Relaxed structures: RhPtCo3Al10

Biaxial strain was applied to RhPtCo3Al10 in the (001) plane. Positive strain is tensile. Indices refer to the conventional cell of the ordered crystal (Pm). The atoms and the rest of the lattice relaxed, so that the only stress is the imposed one.

RhPtCo3Al10 (Pm), +0.75% biaxial strain in the (001) plane, relaxed in PBEsol:
{"group": "Pm", "cell": {"a": 5.019, "b": 4.186, "c": 11.463, "beta": 101.92}, "sites": [["Al", "1a", 0.1059, 0, 0.4078], ["Al", "1a", 0.299, 0, 0.1947], ["Al", "1a", 0.4918, 0, 0.9914], ["Al", "1a", 0.6975, 0, 0.7994], ["Al", "1a", 0.9078, 0, 0.6074], ["Al", "1b", 0.0858, 0.5, 0.8932], ["Al", "1b", 0.3008, 0.5, 0.7035], ["Al", "1b", 0.5082, 0.5, 0.5124], ["Al", "1b", 0.644, 0.5, 0.2888], ["Al", "1b", 0.9567, 0.5, 0.1015], ["Co", "1a", 0.1986, 0, 0.8001], ["Co", "1a", 0.3997, 0, 0.6057], ["Co", "1a", 0.9984, 0, 0.9931], ["Pt", "1a", 0.8032, 0, 0.1953], ["Rh", "1a", 0.6026, 0, 0.4057]]}

RhPtCo3Al10 (Pm), +1.5% biaxial strain in the (001) plane, relaxed in PBEsol:
{"group": "Pm", "cell": {"a": 5.056, "b": 4.217, "c": 11.417, "beta": 102.12}, "sites": [["Al", "1a", 0.106, 0, 0.4077], ["Al", "1a", 0.299, 0, 0.1947], ["Al", "1a", 0.4915, 0, 0.9915], ["Al", "1a", 0.6976, 0, 0.7995], ["Al", "1a", 0.9079, 0, 0.6073], ["Al", "1b", 0.086, 0.5, 0.8933], ["Al", "1b", 0.3008, 0.5, 0.7034], ["Al", "1b", 0.5082, 0.5, 0.5121], ["Al", "1b", 0.6443, 0.5, 0.2885], ["Al", "1b", 0.9562, 0.5, 0.1021], ["Co", "1a", 0.1987, 0, 0.8001], ["Co", "1a", 0.3992, 0, 0.6056], ["Co", "1a", 0.9988, 0, 0.9932], ["Pt", "1a", 0.8037, 0, 0.1954], ["Rh", "1a", 0.6021, 0, 0.4056]]}

RhPtCo3Al10 (Pm), +2.25% biaxial strain in the (001) plane, relaxed in PBEsol:
{"group": "Pm", "cell": {"a": 5.094, "b": 4.248, "c": 11.372, "beta": 102.31}, "sites": [["Al", "1a", 0.106, 0, 0.4076], ["Al", "1a", 0.299, 0, 0.1948], ["Al", "1a", 0.4912, 0, 0.9916], ["Al", "1a", 0.6976, 0, 0.7995], ["Al", "1a", 0.908, 0, 0.6071], ["Al", "1b", 0.086, 0.5, 0.8933], ["Al", "1b", 0.3009, 0.5, 0.7034], ["Al", "1b", 0.5081, 0.5, 0.5118], ["Al", "1b", 0.6444, 0.5, 0.288], ["Al", "1b", 0.9562, 0.5, 0.1029], ["Co", "1a", 0.1987, 0, 0.8001], ["Co", "1a", 0.3987, 0, 0.6056], ["Co", "1a", 0.9992, 0, 0.9932], ["Pt", "1a", 0.8042, 0, 0.1955], ["Rh", "1a", 0.6017, 0, 0.4056]]}

RhPtCo3Al10 (Pm), +2.25% biaxial strain in the (001) plane, other dimensions held, relaxed in PBEsol:
{"group": "Pm", "cell": {"a": 5.094, "b": 4.248, "c": 11.522, "beta": 101.97}, "sites": [["Al", "1a", 0.1059, 0, 0.4076], ["Al", "1a", 0.2989, 0, 0.1949], ["Al", "1a", 0.4913, 0, 0.9916], ["Al", "1a", 0.6978, 0, 0.7995], ["Al", "1a", 0.9076, 0, 0.6071], ["Al", "1b", 0.0872, 0.5, 0.8936], ["Al", "1b", 0.3007, 0.5, 0.7033], ["Al", "1b", 0.507, 0.5, 0.5116], ["Al", "1b", 0.6474, 0.5, 0.2894], ["Al", "1b", 0.9537, 0.5, 0.1015], ["Co", "1a", 0.1987, 0, 0.8], ["Co", "1a", 0.3993, 0, 0.6056], ["Co", "1a", 0.9989, 0, 0.9933], ["Pt", "1a", 0.8034, 0, 0.1953], ["Rh", "1a", 0.6021, 0, 0.4055]]}
